Relaxed structures: Ba2Ag4CuGe3

Biaxial strain was applied to Ba2Ag4CuGe3 in the (001) plane. Positive strain is tensile. Indices refer to the conventional cell of the ordered crystal (P-4m2). The atoms and the rest of the lattice relaxed, so that the only stress is the imposed one.

Ba2Ag4CuGe3 (P-4m2), relaxed in SCAN (VASP):
{"group": "P-4m2", "cell": {"a": 4.595, "c": 10.53}, "sites": [["Ag", "1c", 0.5, 0.5, 0.5], ["Ag", "1d", 0, 0, 0.5], ["Ag", "2g", 0, 0.5, 0.8809], ["Ba", "2g", 0, 0.5, 0.2455], ["Cu", "1a", 0, 0, 0], ["Ge", "1b", 0.5, 0.5, 0], ["Ge", "2g", 0, 0.5, 0.6289]]}

Ba2Ag4CuGe3 (P-4m2), relaxed in vdW-DF2 (SIESTA):
{"group": "P-4m2", "cell": {"a": 4.839, "c": 11.026}, "sites": [["Ag", "1c", 0.5, 0.5, 0.5], ["Ag", "1d", 0, 0, 0.5], ["Ag", "2g", 0, 0.5, 0.8829], ["Ba", "2g", 0, 0.5, 0.2471], ["Cu", "1a", 0, 0, 0], ["Ge", "1b", 0.5, 0.5, 0], ["Ge", "2g", 0, 0.5, 0.6309]]}

Ba2Ag4CuGe3 (P-4m2), +0.5% biaxial strain in the (001) plane, relaxed in r2SCAN (VASP):
{"group": "P-4m2", "cell": {"a": 4.646, "c": 10.555}, "sites": [["Ag", "1c", 0.5, 0.5, 0.5], ["Ag", "1d", 0, 0, 0.5], ["Ag", "2g", 0, 0.5, 0.8832], ["Ba", "2g", 0, 0.5, 0.2462], ["Cu", "1a", 0, 0, 0], ["Ge", "1b", 0.5, 0.5, 0], ["Ge", "2g", 0, 0.5, 0.6295]]}

Ba2Ag4CuGe3 (P-4m2), +0.5% biaxial strain in the (001) plane, relaxed in PBEsol (GPAW):
{"group": "P-4m2", "cell": {"a": 4.596, "c": 10.429}, "sites": [["Ag", "1c", 0.5, 0.5, 0.5], ["Ag", "1d", 0, 0, 0.5], ["Ag", "2g", 0, 0.5, 0.8816], ["Ba", "2g", 0, 0.5, 0.245], ["Cu", "1a", 0, 0, 0], ["Ge", "1b", 0.5, 0.5, 0], ["Ge", "2g", 0, 0.5, 0.629]]}

Ba2Ag4CuGe3 (P-4m2), +1% biaxial strain in the (001) plane, relaxed in r2SCAN (VASP):
{"group": "P-4m2", "cell": {"a": 4.669, "c": 10.5}, "sites": [["Ag", "1c", 0.5, 0.5, 0.5], ["Ag", "1d", 0, 0, 0.5], ["Ag", "2g", 0, 0.5, 0.8839], ["Ba", "2g", 0, 0.5, 0.2462], ["Cu", "1a", 0, 0, 0], ["Ge", "1b", 0.5, 0.5, 0], ["Ge", "2g", 0, 0.5, 0.6289]]}

Ba2Ag4CuGe3 (P-4m2), +1% biaxial strain in the (001) plane, relaxed in PBEsol (GPAW):
{"group": "P-4m2", "cell": {"a": 4.619, "c": 10.375}, "sites": [["Ag", "1c", 0.5, 0.5, 0.5], ["Ag", "1d", 0, 0, 0.5], ["Ag", "2g", 0, 0.5, 0.8823], ["Ba", "2g", 0, 0.5, 0.2451], ["Cu", "1a", 0, 0, 0], ["Ge", "1b", 0.5, 0.5, 0], ["Ge", "2g", 0, 0.5, 0.6287]]}

Ba2Ag4CuGe3 (P-4m2), +1.5% biaxial strain in the (001) plane, relaxed in r2SCAN (VASP):
{"group": "P-4m2", "cell": {"a": 4.692, "c": 10.447}, "sites": [["Ag", "1c", 0.5, 0.5, 0.5], ["Ag", "1d", 0, 0, 0.5], ["Ag", "2g", 0, 0.5, 0.8845], ["Ba", "2g", 0, 0.5, 0.2464], ["Cu", "1a", 0, 0, 0], ["Ge", "1b", 0.5, 0.5, 0], ["Ge", "2g", 0, 0.5, 0.6286]]}

Ba2Ag4CuGe3 (P-4m2), +1.5% biaxial strain in the (001) plane, relaxed in PBEsol (GPAW):
{"group": "P-4m2", "cell": {"a": 4.642, "c": 10.321}, "sites": [["Ag", "1c", 0.5, 0.5, 0.5], ["Ag", "1d", 0, 0, 0.5], ["Ag", "2g", 0, 0.5, 0.883], ["Ba", "2g", 0, 0.5, 0.2451], ["Cu", "1a", 0, 0, 0], ["Ge", "1b", 0.5, 0.5, 0], ["Ge", "2g", 0, 0.5, 0.6283]]}

Ba2Ag4CuGe3 (P-4m2), +1.5% biaxial strain in the (001) plane, relaxed in SCAN (VASP):
{"group": "P-4m2", "cell": {"a": 4.665, "c": 10.362}, "sites": [["Ag", "1c", 0.5, 0.5, 0.5], ["Ag", "1d", 0, 0, 0.5], ["Ag", "2g", 0, 0.5, 0.883], ["Ba", "2g", 0, 0.5, 0.2456], ["Cu", "1a", 0, 0, 0], ["Ge", "1b", 0.5, 0.5, 0], ["Ge", "2g", 0, 0.5, 0.6279]]}

Ba2Ag4CuGe3 (P-4m2), +1.5% biaxial strain in the (001) plane, relaxed in vdW-DF2 (SIESTA):
{"group": "P-4m2", "cell": {"a": 4.912, "c": 10.82}, "sites": [["Ag", "1c", 0.5, 0.5, 0.5], ["Ag", "1d", 0, 0, 0.5], ["Ag", "2g", 0, 0.5, 0.885], ["Ba", "2g", 0, 0.5, 0.2469], ["Cu", "1a", 0, 0, 0], ["Ge", "1b", 0.5, 0.5, 0], ["Ge", "2g", 0, 0.5, 0.6297]]}

Ba2Ag4CuGe3 (P-4m2), +1.5% biaxial strain in the (001) plane, other dimensions held, relaxed in r2SCAN (VASP):
{"group": "P-4m2", "cell": {"a": 4.692, "c": 10.612}, "sites": [["Ag", "1c", 0.5, 0.5, 0.5], ["Ag", "1d", 0, 0, 0.5], ["Ag", "2g", 0, 0.5, 0.8843], ["Ba", "2g", 0, 0.5, 0.2464], ["Cu", "1a", 0, 0, 0], ["Ge", "1b", 0.5, 0.5, 0], ["Ge", "2g", 0, 0.5, 0.6288]]}

Ba2Ag4CuGe3 (P-4m2), +1.5% biaxial strain in the (001) plane, other dimensions held, relaxed in PBEsol (GPAW):
{"group": "P-4m2", "cell": {"a": 4.642, "c": 10.485}, "sites": [["Ag", "1c", 0.5, 0.5, 0.5], ["Ag", "1d", 0, 0, 0.5], ["Ag", "2g", 0, 0.5, 0.8826], ["Ba", "2g", 0, 0.5, 0.2451], ["Cu", "1a", 0, 0, 0], ["Ge", "1b", 0.5, 0.5, 0], ["Ge", "2g", 0, 0.5, 0.6284]]}
